Relaxed structures: TaNi3

Films of TaNi3 with (001) faces were cut to different thicknesses. Each has the bulk's composition, and bare surfaces. The in-plane lattice was held at the bulk's, and all atoms relaxed.

The (001) surface of TaNi3 (Pmmn), 4.5 Å film, relaxed in r2SCAN (VASP):
8
Lattice="4.2115 0 0 0 5.064 0 0 0 16.131" pbc="T T F"
Ni 0 0 6.849
Ta 0 2.532 6.771
Ni 2.106 1.215 7.208
Ni 2.106 3.849 7.208
Ni 0 1.317 8.923
Ni 0 3.747 8.923
Ni 2.106 2.532 9.282
Ta 2.106 0 9.36

The (001) surface of TaNi3 (Pmmn), 4.5 Å film, relaxed in PBEsol (VASP):
8
Lattice="4.1933 0 0 0 5.0467 0 0 0 16.131" pbc="T T F"
Ni 0 0 6.833
Ta 0 2.523 6.759
Ni 2.097 1.216 7.224
Ni 2.097 3.831 7.224
Ni 0 1.308 8.907
Ni 0 3.739 8.907
Ni 2.097 2.523 9.298
Ta 2.097 0 9.372

The (001) surface of TaNi3 (Pmmn), 9.0 Å film, relaxed in r2SCAN (VASP):
16
Lattice="4.2115 0 0 0 5.064 0 0 0 20.6237" pbc="T T F"
Ni 0 0 6.713
Ta 0 2.532 6.68
Ni 2.106 1.224 7.306
Ni 2.106 3.84 7.306
Ni 0 1.261 8.808
Ni 0 3.803 8.808
Ni 2.106 2.532 9.452
Ta 2.106 0 9.633
Ta 0 2.532 10.99
Ni 0 0 11.171
Ni 2.106 1.271 11.815
Ni 2.106 3.793 11.815
Ni 0 1.308 13.318
Ni 0 3.756 13.318
Ta 2.106 0 13.944
Ni 2.106 2.532 13.911

The (001) surface of TaNi3 (Pmmn), 9.0 Å film, relaxed in PBEsol (VASP):
16
Lattice="4.1933 0 0 0 5.0467 0 0 0 20.6237" pbc="T T F"
Ni 0 0 6.726
Ta 0 2.523 6.685
Ni 2.097 1.224 7.32
Ni 2.097 3.823 7.32
Ni 0 1.258 8.815
Ni 0 3.788 8.815
Ni 2.097 2.523 9.465
Ta 2.097 0 9.63
Ta 0 2.523 10.994
Ni 0 0 11.159
Ni 2.097 1.265 11.809
Ni 2.097 3.782 11.809
Ni 0 1.299 13.304
Ni 0 3.747 13.304
Ta 2.097 0 13.938
Ni 2.097 2.523 13.898

The (001) surface of TaNi3 (Pmmn), 13.5 Å film, relaxed in r2SCAN (VASP):
24
Lattice="4.2115 0 0 0 5.064 0 0 0 25.1164" pbc="T T F"
Ni 0 0 6.699
Ta 0 2.532 6.664
Ni 2.106 1.219 7.288
Ni 2.106 3.845 7.288
Ni 0 1.263 8.79
Ni 0 3.801 8.79
Ni 2.106 2.532 9.408
Ta 2.106 0 9.641
Ta 0 2.532 10.989
Ni 0 0 11.098
Ni 2.106 1.269 11.846
Ni 2.106 3.795 11.846
Ni 0 1.263 13.27
Ni 0 3.801 13.27
Ni 2.106 2.532 14.018
Ta 2.106 0 14.127
Ta 0 2.532 15.475
Ni 0 0 15.708
Ni 2.106 1.269 16.326
Ni 2.106 3.795 16.326
Ni 0 1.313 17.828
Ni 0 3.751 17.828
Ni 2.106 2.532 18.417
Ta 2.106 0 18.453

The (001) surface of TaNi3 (Pmmn), 13.5 Å film, relaxed in PBEsol (VASP):
24
Lattice="4.1933 0 0 0 5.0467 0 0 0 25.1164" pbc="T T F"
Ni 0 0 6.726
Ta 0 2.523 6.685
Ni 2.097 1.22 7.315
Ni 2.097 3.827 7.315
Ni 0 1.26 8.81
Ni 0 3.787 8.81
Ni 2.097 2.523 9.435
Ta 2.097 0 9.647
Ta 0 2.523 11.004
Ni 0 0 11.103
Ni 2.097 1.263 11.846
Ni 2.097 3.783 11.846
Ni 0 1.26 13.27
Ni 0 3.787 13.27
Ni 2.097 2.523 14.013
Ta 2.097 0 14.112
Ta 0 2.523 15.469
Ni 0 0 15.681
Ni 2.097 1.263 16.306
Ni 2.097 3.783 16.306
Ni 0 1.303 17.801
Ni 0 3.743 17.801
Ta 2.097 0 18.432
Ni 2.097 2.523 18.391
